Tetragonal Co2CuIn2 from first principles

This crystal was built from Au2CuIn2 (C2/m; itself made from In by substitution) by replacing Au by Co.

Method
VASP relaxed the cell in PBEsol, with PBE PAW potentials (Co, Cu, In_d), a 500 eV cutoff, Gaussian smearing of 0.1 eV. A copy was also relaxed with the machine-learned potential PET-OMat-S.

Computing times, on virtual CPUs of a shared Intel Xeon server
Method | k-points | One run
PBEsol (VASP) | 11×11×4 | not given
PET-OMat-S | n/a | under 1 s on 1 CPU
PBEsol+DMFT (w2dynamics) | 12×12×12 | 9.7 min on 8 CPUs
One run is the wall time to compute the 5-atom cell from scratch, at fixed geometry with those k-points, plus any analysis of its bands, orbitals and charges, which differs between methods. DMFT's k-points and times are for primitive cells, which can have fewer atoms, and one run covers its bands and all the iterations of its loop.

In a related crystal, the density of states at E_F still moved on a denser k-mesh. The density of states is a broadened average over interpolated bands, and can be 20% or more from the value at the Fermi level itself. Bulk Co2CuIn2 was computed with parallel spins. At its relaxed geometry under PBEsol, the lower of two antiparallel starts ends within 15 meV per magnetic atom, so the true order is left open.

Structure
The crystal is tetragonal (I4/mmm). Its primitive cell in POSCAR format:
Co2CuIn2
1.0
2.069 -2.1027 0.3747
2.069 2.1027 0.3747
0.5974 0 8.5003
Cu In Co
1 2 2
Direct
0 0 0.5
0.6108 0.6108 0.2784
0.3892 0.3892 0.7216
0.7864 0.7864 0.9271
0.2136 0.2136 0.0729

Properties
Property | Method and value
Formation energy (eV/atom) | PBEsol gives 0.145, PET-OMat-S gives 0.154
Spin moment per atom (μB) | PBEsol gives 0.60
Volume per atom (Å³) | PBEsol gives 14.60, PET-OMat-S gives 15.30
Bulk modulus (GPa) | PET-OMat-S gives 102
Density of states at E_F (states/eV per atom) | PBEsol gives 0.87

It has no band gap in PBEsol, and the states at the Fermi level are mainly Co d. r2SCAN in the program VASP has no result, as its relaxation didn't settle in 14 steps. Dynamical mean-field theory (PBEsol+DMFT in w2dynamics; U = 7.3 eV and J = 0.88 eV on Co d) describes the paramagnet at 600 K. Such results depend on U and J. The paramagnet is a metal whose quasiparticles are damped, so its mass enhancement is rough. It has a mass enhancement of 3.1 and unscreened d moments of up to 1.0 μB.

Stability
At 0 K, PET-OMat-S finds no imaginary vibration in a supercell of 80 atoms. In PBEsol it is unstable against its elements.